Relaxed structures: CdCl2

One point defect at a time was put into a sheet of CdCl2: Cd vacancy; Cl vacancy. The perfect cell has 36 atoms. Its lattice was held, and the atoms relaxed.

A neutral Cd vacancy in a sheet of CdCl2, 36-atom cell, spin-polarized, relaxed in r2SCAN (VASP):
35
Lattice="0 13.3369 0 -11.5501 -6.6685 0 0 0 16.0223" pbc="T T F"
Cl -9.603 -5.545 6.546
Cl -1.947 1.124 6.546
Cl 0 11.089 6.546
Cl -7.717 -2.225 6.574
Cl -3.866 -2.232 6.567
Cl -9.618 1.127 6.574
Cl -5.765 1.098 6.574
Cl -7.684 4.436 6.567
Cl -3.833 4.443 6.574
Cl 0 4.464 6.567
Cl -5.786 7.766 6.574
Cl -1.932 7.796 6.574
Cd -9.653 -3.383 8.011
Cd -5.775 -3.334 8.011
Cd -7.7 0 8.011
Cd -3.793 0 8.011
Cd -5.775 3.334 8.011
Cd -1.897 3.285 8.011
Cd -9.653 3.383 8.011
Cd -7.757 6.668 8.011
Cd -3.85 6.668 8.011
Cd 0 6.668 8.011
Cd -1.897 10.052 8.011
Cl -9.618 -1.127 9.449
Cl -5.765 -1.098 9.449
Cl -7.717 2.225 9.449
Cl -1.932 5.541 9.449
Cl -5.786 5.571 9.449
Cl -3.833 8.893 9.449
Cl -7.684 -4.436 9.455
Cl -1.947 -1.124 9.476
Cl -3.866 2.232 9.455
Cl 0 2.248 9.476
Cl -9.603 5.545 9.476
Cl 0 8.872 9.455

A neutral Cd vacancy in a sheet of CdCl2, 36-atom cell, spin-polarized, relaxed in PBEsol (GPAW):
35
Lattice="0 13.1789 0 -11.4133 -6.5895 0 0 0 16.0223" pbc="T T F"
Cl -9.391 -5.422 6.526
Cl -2.023 1.168 6.526
Cl 0 10.843 6.526
Cl -7.635 -2.193 6.59
Cl -3.845 -2.22 6.56
Cl -9.495 1.12 6.59
Cl -5.696 1.074 6.59
Cl -7.568 4.37 6.56
Cl -3.778 4.396 6.59
Cl 0 4.44 6.56
Cl -5.717 7.663 6.59
Cl -1.918 7.709 6.59
Cd -9.549 -3.361 8.011
Cd -5.707 -3.295 8.011
Cd -7.609 0 8.011
Cd -3.728 0 8.011
Cd -1.864 3.229 8.011
Cd -5.707 3.295 8.011
Cd -9.549 3.361 8.011
Cd -7.685 6.589 8.011
Cd -3.804 6.589 8.011
Cd 0 6.589 8.011
Cd -1.864 9.95 8.011
Cl -9.495 -1.12 9.433
Cl -5.696 -1.074 9.433
Cl -7.635 2.193 9.433
Cl -5.717 5.516 9.433
Cl -1.918 5.47 9.433
Cl -3.778 8.783 9.433
Cl -7.568 -4.37 9.462
Cl -2.023 -1.168 9.496
Cl -3.845 2.22 9.462
Cl 0 2.336 9.496
Cl -9.391 5.422 9.496
Cl 0 8.739 9.462

A neutral Cl vacancy in a sheet of CdCl2, 36-atom cell, spin-polarized, relaxed in r2SCAN (VASP):
35
Lattice="0 13.3369 0 -11.5501 -6.6685 0 0 0 16.0223" pbc="T T F"
Cl -3.837 -2.215 6.541
Cl -9.625 1.097 6.541
Cl -5.775 1.111 6.546
Cl -3.863 4.453 6.541
Cl -1.925 7.78 6.546
Cl -11.509 -2.316 6.583
Cl -7.741 -2.316 6.583
Cl -1.824 1.122 6.583
Cl -11.49 4.528 6.583
Cl -7.76 4.528 6.583
Cl -5.876 7.791 6.583
Cd -5.762 -3.327 8.013
Cd -11.542 -0.039 7.975
Cd -7.708 -0.039 7.975
Cd -3.813 0.013 7.975
Cd -9.625 3.319 8.013
Cd -1.938 3.342 8.013
Cd -5.805 3.36 7.975
Cd -3.887 6.681 7.975
Cd -1.895 10.029 7.975
Cd -11.412 -6.589 8.079
Cd -9.625 -3.494 8.079
Cd -7.838 6.748 8.079
Cl -9.625 -1.149 9.417
Cl -5.759 -1.097 9.418
Cl -1.892 -1.093 9.417
Cl -7.696 2.202 9.418
Cl -3.871 2.23 9.418
Cl -5.808 5.576 9.417
Cl -1.941 5.571 9.418
Cl -3.83 8.898 9.418
Cl -0.004 8.87 9.418
Cl -7.642 -4.412 9.576
Cl -0.058 2.256 9.576
Cl -9.625 5.49 9.576

A neutral Cl vacancy in a sheet of CdCl2, 36-atom cell, spin-polarized, relaxed in PBEsol (GPAW):
35
Lattice="0 13.1789 0 -11.4133 -6.5895 0 0 0 16.0223" pbc="T T F"
Cl -3.791 -2.189 6.545
Cl -9.511 1.083 6.545
Cl -5.707 1.098 6.548
Cl -3.817 4.4 6.545
Cl -1.902 7.688 6.548
Cl -11.367 -2.297 6.596
Cl -7.656 -2.297 6.596
Cl -1.792 1.108 6.596
Cl -11.35 4.483 6.596
Cl -7.672 4.483 6.596
Cl -5.817 7.697 6.596
Cd -5.693 -3.287 8.011
Cd -11.407 -0.039 7.966
Cd -7.616 -0.039 7.966
Cd -3.767 0.014 7.966
Cd -9.511 3.279 8.011
Cd -5.737 3.32 7.966
Cd -1.916 3.302 8.011
Cd -3.842 6.603 7.966
Cd -1.871 9.91 7.966
Cd -11.282 -6.514 8.104
Cd -9.511 -3.447 8.104
Cd -7.74 6.665 8.104
Cl -9.511 -1.129 9.409
Cl -5.69 -1.082 9.402
Cl -1.876 -1.083 9.409
Cl -7.603 2.174 9.402
Cl -3.827 2.203 9.402
Cl -5.733 5.506 9.409
Cl -1.919 5.508 9.402
Cl -3.782 8.792 9.402
Cl -0.006 8.763 9.402
Cl -7.545 -4.356 9.579
Cl -0.064 2.234 9.579
Cl -9.511 5.417 9.579
